Relaxed structures: MgSnF6

In MgSnF6, every F atom was replaced by H, Cl or Br. Each began in the structure of MgSnF6, and the atoms and the lattice relaxed within its symmetry.

MgSnF6 (P312), relaxed in HSE06 (VASP):
{"group": "P312", "cell": {"a": 5.001, "c": 4.733}, "sites": [["F", "6l", 0.0299, 0.3349, 0.2524], ["Mg", "1a", 0, 0, 0], ["Sn", "1d", "1/3", "2/3", 0.5]]}

MgSnF6 (P312), relaxed in PBEsol (VASP):
{"group": "P312", "cell": {"a": 4.968, "c": 4.722}, "sites": [["F", "6l", 0.022, 0.3334, 0.2514], ["Mg", "1a", 0, 0, 0], ["Sn", "1d", "1/3", "2/3", 0.5]]}

MgSnF6 (P312), relaxed in r2SCAN (VASP):
{"group": "P312", "cell": {"a": 4.929, "c": 4.707}, "sites": [["F", "6l", 0.0201, 0.3326, 0.2511], ["Mg", "1a", 0, 0, 0], ["Sn", "1d", "1/3", "2/3", 0.5]]}

MgSnF6 (P312), relaxed in WC (GPAW):
{"group": "P312", "cell": {"a": 4.982, "c": 4.723}, "sites": [["F", "6l", 0.0245, 0.3352, 0.2528], ["Mg", "1a", 0, 0, 0], ["Sn", "1d", "1/3", "2/3", 0.5]]}

MgSnF6 (P312), relaxed in r2SCAN+D3(BJ) (GPAW):
{"group": "P312", "cell": {"a": 4.897, "c": 4.74}, "sites": [["F", "6l", 0.019, 0.3337, 0.2543], ["Mg", "1a", 0, 0, 0], ["Sn", "1d", "1/3", "2/3", 0.5]]}

MgSnF6 (P312), relaxed in PBEsol+D3(BJ) (SIESTA):
{"group": "P312", "cell": {"a": 4.915, "c": 4.72}, "sites": [["F", "6l", 0.0095, 0.3329, 0.2505], ["Mg", "1a", 0, 0, 0], ["Sn", "1d", "1/3", "2/3", 0.5]]}

MgSnH6 (P312), relaxed in PBEsol (VASP):
{"group": "P312", "cell": {"a": 4.63, "c": 4.365}, "sites": [["H", "6l", 0.3433, 0.0021, 0.2575], ["Mg", "1a", 0, 0, 0], ["Sn", "1d", "1/3", "2/3", 0.5]]}

MgSnH6 (P312), relaxed in r2SCAN (VASP):
{"group": "P312", "cell": {"a": 4.673, "c": 4.398}, "sites": [["H", "6l", 0.0111, 0.342, 0.258], ["Mg", "1a", 0, 0, 0], ["Sn", "1d", "1/3", "2/3", 0.5]]}

MgSnH6 (P312), relaxed in WC (GPAW):
{"group": "P312", "cell": {"a": 4.624, "c": 4.364}, "sites": [["H", "6l", 0.343, 0.0016, 0.2578], ["Mg", "1a", 0, 0, 0], ["Sn", "1d", "1/3", "2/3", 0.5]]}

MgSnH6 (P312), relaxed in r2SCAN+D3(BJ) (GPAW):
{"group": "P312", "cell": {"a": 4.634, "c": 4.376}, "sites": [["H", "6l", 0.0075, 0.3419, 0.2581], ["Mg", "1a", 0, 0, 0], ["Sn", "1d", "1/3", "2/3", 0.5]]}

MgSnCl6 (P312), relaxed in r2SCAN (VASP):
{"group": "P312", "cell": {"a": 6.139, "c": 5.695}, "sites": [["Cl", "6l", 0.0015, 0.3395, 0.2539], ["Mg", "1a", 0, 0, 0], ["Sn", "1d", "1/3", "2/3", 0.5]]}

MgSnCl6 (P312), relaxed in WC (GPAW):
{"group": "P312", "cell": {"a": 6.109, "c": 5.664}, "sites": [["Cl", "6l", 0.3414, 0.0022, 0.2537], ["Mg", "1a", 0, 0, 0], ["Sn", "1d", "1/3", "2/3", 0.5]]}

MgSnCl6 (P312), relaxed in r2SCAN+D3(BJ) (GPAW):
{"group": "P312", "cell": {"a": 6.097, "c": 5.668}, "sites": [["Cl", "6l", 0.3405, 0.0011, 0.2537], ["Mg", "1a", 0, 0, 0], ["Sn", "1d", "1/3", "2/3", 0.5]]}

MgSnBr6 (P312), relaxed in PBEsol (VASP):
{"group": "P312", "cell": {"a": 6.498, "c": 6.026}, "sites": [["Br", "6l", 0.3463, 0.0091, 0.2529], ["Mg", "1a", 0, 0, 0], ["Sn", "1d", "1/3", "2/3", 0.5]]}

MgSnBr6 (P312), relaxed in r2SCAN (VASP):
{"group": "P312", "cell": {"a": 6.559, "c": 6.077}, "sites": [["Br", "6l", 0.3418, 0.0034, 0.2536], ["Mg", "1a", 0, 0, 0], ["Sn", "1d", "1/3", "2/3", 0.5]]}

MgSnBr6 (P312), relaxed in WC (GPAW):
{"group": "P312", "cell": {"a": 6.499, "c": 6.03}, "sites": [["Br", "6l", 0.3469, 0.0095, 0.253], ["Mg", "1a", 0, 0, 0], ["Sn", "1d", "1/3", "2/3", 0.5]]}

MgSnBr6 (P312), relaxed in r2SCAN+D3(BJ) (GPAW):
{"group": "P312", "cell": {"a": 6.514, "c": 6.042}, "sites": [["Br", "6l", 0.3441, 0.0059, 0.2533], ["Mg", "1a", 0, 0, 0], ["Sn", "1d", "1/3", "2/3", 0.5]]}

MgSnBr6 (P312), relaxed in PBEsol+D3(BJ) (SIESTA):
{"group": "P312", "cell": {"a": 6.428, "c": 5.95}, "sites": [["Br", "6l", 0.3537, 0.0187, 0.2509], ["Mg", "1a", 0, 0, 0], ["Sn", "1d", "1/3", "2/3", 0.5]]}
